Relaxed structures: KNaCl2

In KNaCl2, every K atom was replaced by Cs or Tl. Each began in the structure of KNaCl2, and the atoms and the lattice relaxed within its symmetry.

KNaCl2 (R-3m), relaxed in PBE (Quantum ESPRESSO):
{"group": "R-3m", "cell": {"a": 4.249, "c": 21.057}, "sites": [["Cl", "6c", 0, 0, 0.2588], ["K", "3b", 0, 0, 0.5], ["Na", "3a", 0, 0, 0]]}

TlNaCl2 (R-3m), relaxed in PBE (Quantum ESPRESSO):
{"group": "R-3m", "cell": {"a": 4.264, "c": 21.774}, "sites": [["Cl", "6c", 0, 0, 0.2622], ["Na", "3a", 0, 0, 0], ["Tl", "3b", 0, 0, 0.5]]}

TlNaCl2 (R-3m), held on the lattice of KNaCl2, relaxed in PBE (Quantum ESPRESSO):
{"group": "R-3m", "cell": {"a": 4.247, "c": 21.048}, "sites": [["Cl", "6c", 0, 0, 0.2629], ["Na", "3a", 0, 0, 0], ["Tl", "3b", 0, 0, 0.5]]}
